Ba8SbAs3 (Amm2)

Ba8SbAs3 was derived from Ba2As (I4/mmm) by replacing 25% of the As by Sb in an ordered pattern.

Method
We optimised the atoms and lattice with plane-wave r2SCAN in our DFT code, keeping the symmetry. We then ran rVV10 (VASP) on the result. For comparison we relaxed it with PBEsol (our DFT code) and the machine-learned potential SevenNet-l3i5.

Computing times, on virtual CPUs of a shared AMD EPYC server
Method | k-points | One run
r2SCAN (our DFT code) | 5×5×5 | 2.7 min on 1 CPU
PBEsol (our DFT code) | 5×5×5 | 94 s on 1 CPU
rVV10 (VASP) | 5×5×5 | not given
r2SCAN+SOC (our DFT code) | 5×5×5 | 3 min on 4 CPUs
SevenNet-l3i5 | n/a | under 1 s on 1 CPU
One run is the wall time to compute the 12-atom cell from scratch, at fixed geometry with those k-points, plus any analysis of its bands, orbitals and charges, which differs between methods.

The density of states is a broadened average over interpolated bands, and can be 20% or more from the value at the Fermi level itself.

Structure
data_Ba8SbAs3
_symmetry_space_group_name_H-M 'Amm2'
_symmetry_Int_Tables_number 38
_cell_length_a 7.223
_cell_length_b 7.217
_cell_length_c 18.229
_cell_angle_alpha 90
_cell_angle_beta 90
_cell_angle_gamma 90
loop_
_atom_site_label
_atom_site_fract_x
_atom_site_fract_y
_atom_site_fract_z
Sb1 0 0 0.6359
As1 0.5 0 0.1318
As2 0.5 0 0.8671
As3 0 0 0.3681
Ba1 0.2543 0.2513 0.4976
Ba2 0 0 0.8238
Ba3 0.5 0 0.3144
Ba4 0.5 0 0.6844
Ba5 0 0 0.1841

Properties
Property | Method and value
Formation energy (eV/atom) | r2SCAN gives −1.058, PBEsol gives −0.879, SevenNet-l3i5 gives −0.874
Volume per atom (Å³) | r2SCAN gives 39.59, PBEsol gives 37.07, SevenNet-l3i5 gives 40.69
Density of states within 0.4 eV of E_F (states/eV per atom) | r2SCAN gives 0.56, PBEsol gives 0.67, rVV10 gives 0.68

It has no band gap in r2SCAN, and the states at the Fermi level are mainly Ba d and Ba s. GAM in the program VASP disagrees on the formation energy, giving −0.501 eV/atom.

Stability
At 0 K, r2SCAN finds it unstable, with imaginary vibration at the zone centre (down to 28i cm⁻¹). Its r2SCAN energy of mixing from Ba2As and Ba2Sb in the I4/mmm structure is +8 meV/atom.